Trigonal Cs4BiVCl12 from first principles

Cs4BiVCl12 was derived from Cs4BiNbI12 (R-3m; itself made from Cs2SnI6 by substitution) by replacing I by Br, then replacing Br by Cl, then replacing Nb by V.

Method
PBE: plane-wave DFT (VASP), gave the structure
MACE-MPA-0: machine-learned potential, relaxed for itself

Computing times, on virtual CPUs of a shared Intel Xeon (Granite Rapids) server
Method | k-points | One run
PBE (VASP) | 5×5×5 | not given
r2SCAN (our DFT code) | 5×5×5 | 2.9 min on 6 CPUs
MACE-MPA-0 | n/a | under 1 s on 1 CPU
One run is the wall time to compute the 18-atom cell from scratch, at fixed geometry with those k-points, plus any analysis of its bands, orbitals and charges, which differs between methods.

PBE often misses the gap of magnetic compounds like this one. The spins were started parallel, and another order may lie lower.

Structure
The crystal is trigonal (R-3m). Its primitive cell in extended XYZ format, in Å:
18
Lattice="-3.8085 6.5965 0 3.8085 6.5965 0 -3.8085 -2.1988 -12.336" pbc="T T T"
V 0 0 0
Cl -1.631 5.339 -11.01
Cl -1.882 7.709 -7.742
Cl -5.986 5.339 -11.01
Cl -1.927 1.112 -7.742
Cl -3.808 4.372 -7.742
Cl -3.808 9.111 -11.01
Cl -1.882 9.882 -4.594
Cl 2.177 5.655 -1.325
Cl -1.927 3.285 -4.594
Cl -2.177 5.655 -1.325
Cl 0 1.884 -1.325
Cl 0 6.623 -4.594
Cs -3.808 2.199 -10.649
Cs 0 4.398 -7.542
Cs -3.808 6.596 -4.794
Cs 0 8.795 -1.687
Bi -3.808 2.199 -6.168

Stability
At 0 K, MACE-MPA-0 finds no imaginary vibration in a supercell of 72 atoms.

Properties
Formation energy (eV/atom): PBE gives −1.520, MACE-MPA-0 gives −1.628
Volume per atom (Å³): PBE gives 34.43, MACE-MPA-0 gives 36.09
Bulk modulus (GPa): MACE-MPA-0 gives 5

It has no band gap in PBE, and the states at the Fermi level are mainly V d and Cl p. PBE in our DFT code has no result, as its electronic state failed the program's own checks. The hybrid HSE06 in our DFT code has no result, as its electronic state failed the program's own checks.